Relaxed structures: InGa2Sc3N6

Biaxial strain was applied to InGa2Sc3N6 in the (001) plane. Positive strain is tensile. Indices refer to the conventional cell of the ordered crystal (Amm2). On the hexagonal axes of the simpler crystal in which Ga and In aren't told apart, (001) is of the type {10-10}. The atoms and the rest of the lattice relaxed, so that the only stress is the imposed one.

InGa2Sc3N6 (Amm2), -2% biaxial strain in the (001) plane, relaxed in r2SCAN (VASP):
{"group": "Amm2", "cell": {"a": 4.476, "b": 3.521, "c": 19.233}, "sites": [["Ga", "2a", 0, 0, 0.5509], ["Ga", "2a", 0, 0, 0.8919], ["In", "2a", 0, 0, 0.2207], ["N", "2a", 0, 0, 0.1028], ["N", "2a", 0, 0, 0.4456], ["N", "2a", 0, 0, 0.7886], ["N", "2b", 0.5, 0, 0.2202], ["N", "2b", 0.5, 0, 0.5531], ["N", "2b", 0.5, 0, 0.8898], ["Sc", "2b", 0.5, 0, 0.1086], ["Sc", "2b", 0.5, 0, 0.4455], ["Sc", "2b", 0.5, 0, 0.7824]]}

InGa2Sc3N6 (Amm2), -2% biaxial strain in the (001) plane, relaxed in PBEsol (VASP):
{"group": "Amm2", "cell": {"a": 4.459, "b": 3.503, "c": 19.142}, "sites": [["Ga", "2a", 0, 0, 0.5509], ["Ga", "2a", 0, 0, 0.892], ["In", "2a", 0, 0, 0.2206], ["N", "2a", 0, 0, 0.1028], ["N", "2a", 0, 0, 0.4456], ["N", "2a", 0, 0, 0.7887], ["N", "2b", 0.5, 0, 0.2202], ["N", "2b", 0.5, 0, 0.5531], ["N", "2b", 0.5, 0, 0.8897], ["Sc", "2b", 0.5, 0, 0.1087], ["Sc", "2b", 0.5, 0, 0.4455], ["Sc", "2b", 0.5, 0, 0.7822]]}

InGa2Sc3N6 (Amm2), -1% biaxial strain in the (001) plane, relaxed in r2SCAN (VASP):
{"group": "Amm2", "cell": {"a": 4.521, "b": 3.557, "c": 19.038}, "sites": [["Ga", "2a", 0, 0, 0.1079], ["Ga", "2a", 0, 0, 0.4489], ["In", "2a", 0, 0, 0.779], ["N", "2a", 0, 0, 0.212], ["N", "2a", 0, 0, 0.5549], ["N", "2a", 0, 0, 0.8976], ["N", "2b", 0.5, 0, 0.1097], ["N", "2b", 0.5, 0, 0.4462], ["N", "2b", 0.5, 0, 0.7792], ["Sc", "2b", 0.5, 0, 0.2181], ["Sc", "2b", 0.5, 0, 0.5548], ["Sc", "2b", 0.5, 0, 0.8916]]}

InGa2Sc3N6 (Amm2), -1% biaxial strain in the (001) plane, relaxed in PBEsol (VASP):
{"group": "Amm2", "cell": {"a": 4.504, "b": 3.539, "c": 18.942}, "sites": [["Ga", "2a", 0, 0, 0.5511], ["Ga", "2a", 0, 0, 0.8922], ["In", "2a", 0, 0, 0.2209], ["N", "2a", 0, 0, 0.1023], ["N", "2a", 0, 0, 0.4451], ["N", "2a", 0, 0, 0.7881], ["N", "2b", 0.5, 0, 0.2208], ["N", "2b", 0.5, 0, 0.5538], ["N", "2b", 0.5, 0, 0.8902], ["Sc", "2b", 0.5, 0, 0.1085], ["Sc", "2b", 0.5, 0, 0.4452], ["Sc", "2b", 0.5, 0, 0.7818]]}

InGa2Sc3N6 (Amm2), +1% biaxial strain in the (001) plane, relaxed in r2SCAN (VASP):
{"group": "Amm2", "cell": {"a": 4.613, "b": 3.629, "c": 18.646}, "sites": [["Ga", "2a", 0, 0, 0.1074], ["Ga", "2a", 0, 0, 0.4484], ["In", "2a", 0, 0, 0.7782], ["N", "2a", 0, 0, 0.2131], ["N", "2a", 0, 0, 0.5559], ["N", "2a", 0, 0, 0.8986], ["N", "2b", 0.5, 0, 0.1086], ["N", "2b", 0.5, 0, 0.445], ["N", "2b", 0.5, 0, 0.7781], ["Sc", "2b", 0.5, 0, 0.219], ["Sc", "2b", 0.5, 0, 0.5555], ["Sc", "2b", 0.5, 0, 0.8922]]}

InGa2Sc3N6 (Amm2), +1% biaxial strain in the (001) plane, relaxed in PBEsol (VASP):
{"group": "Amm2", "cell": {"a": 4.595, "b": 3.61, "c": 18.549}, "sites": [["Ga", "2a", 0, 0, 0.5516], ["Ga", "2a", 0, 0, 0.8927], ["In", "2a", 0, 0, 0.2217], ["N", "2a", 0, 0, 0.1014], ["N", "2a", 0, 0, 0.444], ["N", "2a", 0, 0, 0.7869], ["N", "2b", 0.5, 0, 0.2219], ["N", "2b", 0.5, 0, 0.5551], ["N", "2b", 0.5, 0, 0.8913], ["Sc", "2b", 0.5, 0, 0.108], ["Sc", "2b", 0.5, 0, 0.4445], ["Sc", "2b", 0.5, 0, 0.7808]]}

InGa2Sc3N6 (Amm2), +2% biaxial strain in the (001) plane, relaxed in r2SCAN (VASP):
{"group": "Amm2", "cell": {"a": 4.658, "b": 3.665, "c": 18.45}, "sites": [["Ga", "2a", 0, 0, 0.5519], ["Ga", "2a", 0, 0, 0.8927], ["In", "2a", 0, 0, 0.2222], ["N", "2a", 0, 0, 0.101], ["N", "2a", 0, 0, 0.4436], ["N", "2a", 0, 0, 0.7862], ["N", "2b", 0.5, 0, 0.2225], ["N", "2b", 0.5, 0, 0.5558], ["N", "2b", 0.5, 0, 0.892], ["Sc", "2b", 0.5, 0, 0.1076], ["Sc", "2b", 0.5, 0, 0.4442], ["Sc", "2b", 0.5, 0, 0.7804]]}

InGa2Sc3N6 (Amm2), +2% biaxial strain in the (001) plane, relaxed in PBEsol (VASP):
{"group": "Amm2", "cell": {"a": 4.641, "b": 3.646, "c": 18.354}, "sites": [["Ga", "2a", 0, 0, 0.5519], ["Ga", "2a", 0, 0, 0.8929], ["In", "2a", 0, 0, 0.2221], ["N", "2a", 0, 0, 0.1009], ["N", "2a", 0, 0, 0.4435], ["N", "2a", 0, 0, 0.7863], ["N", "2b", 0.5, 0, 0.2225], ["N", "2b", 0.5, 0, 0.5558], ["N", "2b", 0.5, 0, 0.8919], ["Sc", "2b", 0.5, 0, 0.1077], ["Sc", "2b", 0.5, 0, 0.4442], ["Sc", "2b", 0.5, 0, 0.7803]]}

InGa2Sc3N6 (Amm2), +2% biaxial strain in the (001) plane, other dimensions held, relaxed in r2SCAN (VASP):
{"group": "Amm2", "cell": {"a": 4.658, "b": 3.665, "c": 18.842}, "sites": [["Ga", "2a", 0, 0, 0.5514], ["Ga", "2a", 0, 0, 0.8923], ["In", "2a", 0, 0, 0.2221], ["N", "2a", 0, 0, 0.1016], ["N", "2a", 0, 0, 0.4441], ["N", "2a", 0, 0, 0.7868], ["N", "2b", 0.5, 0, 0.222], ["N", "2b", 0.5, 0, 0.5549], ["N", "2b", 0.5, 0, 0.8913], ["Sc", "2b", 0.5, 0, 0.1078], ["Sc", "2b", 0.5, 0, 0.4445], ["Sc", "2b", 0.5, 0, 0.7811]]}

InGa2Sc3N6 (Amm2), +2% biaxial strain in the (001) plane, other dimensions held, relaxed in PBEsol (VASP):
{"group": "Amm2", "cell": {"a": 4.641, "b": 3.646, "c": 18.745}, "sites": [["Ga", "2a", 0, 0, 0.5515], ["Ga", "2a", 0, 0, 0.8924], ["In", "2a", 0, 0, 0.2219], ["N", "2a", 0, 0, 0.1015], ["N", "2a", 0, 0, 0.4441], ["N", "2a", 0, 0, 0.7869], ["N", "2b", 0.5, 0, 0.222], ["N", "2b", 0.5, 0, 0.555], ["N", "2b", 0.5, 0, 0.8913], ["Sc", "2b", 0.5, 0, 0.1079], ["Sc", "2b", 0.5, 0, 0.4445], ["Sc", "2b", 0.5, 0, 0.7809]]}
